Relaxed structures: YC2

In strained YC2, one Y atom in 8 was replaced by Ca, Ti or Hf. All runs used one cell of 24 atoms, in which the atoms and the lattice normal to the strained plane relaxed.

YC2 (Immm), under +1% of biaxial strain in the (100) plane, relaxed in PBE (VASP):
{"group": "Immm", "cell": {"a": 3.656, "b": 3.714, "c": 6.253}, "sites": [["C", "4i", 0, 0, 0.3957], ["Y", "2a", 0, 0, 0]]}

YC2 (Immm), under +1% of biaxial strain in the (100) plane, relaxed in r2SCAN (GPAW):
{"group": "Immm", "cell": {"a": 3.642, "b": 3.714, "c": 6.253}, "sites": [["C", "4i", 0, 0, 0.3964], ["Y", "2a", 0, 0, 0]]}

Ca substituting for Y in YC2 (Immm), under +1% of biaxial strain in the (100) plane, 1 in 8, relaxed in PBE (VASP):
{"group": "Immm", "cell": {"a": 7.364, "b": 7.428, "c": 12.507}, "sites": [["C", "4i", 0, 0, 0.2005], ["C", "4i", 0, 0, 0.3043], ["C", "4j", 0, 0.5, 0.1978], ["C", "4j", 0, 0.5, 0.3022], ["C", "16o", 0.2463, 0.2463, 0.4482], ["Ca", "2a", 0, 0, 0], ["Y", "2b", 0, 0.5, 0.5], ["Y", "2c", 0, 0, 0.5], ["Y", "2d", 0, 0.5, 0], ["Y", "8k", 0.25, 0.25, 0.25]]}

Ti substituting for Y in YC2 (Immm), under +1% of biaxial strain in the (100) plane, 1 in 8, relaxed in PBE (VASP):
{"group": "Immm", "cell": {"a": 7.161, "b": 7.428, "c": 12.507}, "sites": [["C", "4i", 0, 0, 0.1779], ["C", "4i", 0, 0, 0.2832], ["C", "4j", 0, 0.5, 0.1977], ["C", "4j", 0, 0.5, 0.3021], ["C", "16o", 0.2427, 0.2429, 0.0522], ["Ti", "2a", 0, 0, 0], ["Y", "2b", 0, 0.5, 0.5], ["Y", "2c", 0, 0, 0.5], ["Y", "2d", 0, 0.5, 0], ["Y", "8k", 0.25, 0.25, 0.25]]}

Hf substituting for Y in YC2 (Immm), under +1% of biaxial strain in the (100) plane, 1 in 8, relaxed in PBE (VASP):
{"group": "Immm", "cell": {"a": 7.179, "b": 7.428, "c": 12.507}, "sites": [["C", "4i", 0, 0, 0.1864], ["C", "4i", 0, 0, 0.2915], ["C", "4j", 0, 0.5, 0.1977], ["C", "4j", 0, 0.5, 0.3021], ["C", "16o", 0.2416, 0.2415, 0.0525], ["Hf", "2a", 0, 0, 0], ["Y", "2b", 0, 0.5, 0.5], ["Y", "2c", 0, 0, 0.5], ["Y", "2d", 0, 0.5, 0], ["Y", "8k", 0.25, 0.25, 0.25]]}

Hf substituting for Y in YC2 (Immm), under +1% of biaxial strain in the (100) plane, 1 in 8, relaxed in r2SCAN (GPAW):
{"group": "Immm", "cell": {"a": 7.155, "b": 7.428, "c": 12.507}, "sites": [["C", "4i", 0, 0, 0.1864], ["C", "4i", 0, 0, 0.2909], ["C", "4j", 0, 0.5, 0.198], ["C", "4j", 0, 0.5, 0.3017], ["C", "16o", 0.2421, 0.242, 0.0521], ["Hf", "2a", 0, 0, 0], ["Y", "2b", 0, 0.5, 0.5], ["Y", "2c", 0, 0, 0.5], ["Y", "2d", 0, 0.5, 0], ["Y", "8k", 0.25, 0.25, 0.25]]}
